Crystal record: BaSrCd2Hg2 (Imm2)

This crystal was built from BaSrMg4 (F-43m) by replacing Mg by Hg, then replacing 50% of the Hg by Cd in an ordered pattern.

The geometry is from r2SCAN (VASP, 520 eV cutoff) under symmetry constraints. Single-point runs followed with the hybrid HSE06 (VASP). Values from PBEsol (GPAW) and the machine-learned potential PET-OMAD-S follow a separate relaxation.

Computing times, on virtual CPUs of a shared Intel Xeon server
Method | k-points | One run
r2SCAN (VASP) | 7×7×7 | not given
PBEsol (GPAW) | 7×7×7 | 2 min on 6 CPUs
rMS-RPBEl (VASP) | 7×7×7 | not given
r2SCAN+rVV10 (VASP) | 7×7×7 | not given
HSE06 (VASP) | 6×6×6 | not given
PET-OMAD-S | n/a | under 1 s on 1 CPU
One run is the wall time to compute the 6-atom cell from scratch, at fixed geometry with those k-points, plus any analysis of its bands, orbitals and charges, which differs between methods. HSE06 (VASP) takes its exact exchange from every second k-point along each axis.

HSE06 tends to make a metal's bands too wide and its moments too large, so a GGA is often nearer to measurement. The density of states is a broadened average over interpolated bands, and can be 20% or more from the value at the Fermi level itself. The k-mesh alone can make changes of about 3% in the density of states, so its trend here is hardly resolved.

The crystal is orthorhombic (Imm2). Its primitive cell in fractional coordinates:
a, b, c = 6.256, 6.092, 6.256 Å; α, β, γ = 60.86°, 62.17°, 60.86°
Cd 0.3766 0.8733 0.3766
Cd 0.3766 0.3736 0.3766
Hg 0.3756 0.3745 0.8754
Hg 0.8754 0.3745 0.3756
Sr 0.7481 0.7519 0.7481
Ba 0.9978 0.0022 0.9978

Method | Formation energy (eV/atom) | Volume per atom (Å³) | Bulk modulus (GPa) | Density of states within 0.4 eV of E_F (states/eV per atom)
r2SCAN | −0.389 | 28.90 | n/a | 0.66
HSE06 | n/a | n/a | n/a | 0.60
PBEsol | −0.387 | 27.62 | n/a | 0.66
PET-OMAD-S | −0.396 | 27.46 | 35 | n/a

It has no band gap in r2SCAN. It has none in HSE06 either.

At 0 K, PET-OMAD-S finds no imaginary vibration in a supercell of 48 atoms. Its r2SCAN energy of mixing from BaSrHg4 and BaSrCd4 in the F-43m structure is −15 meV/atom.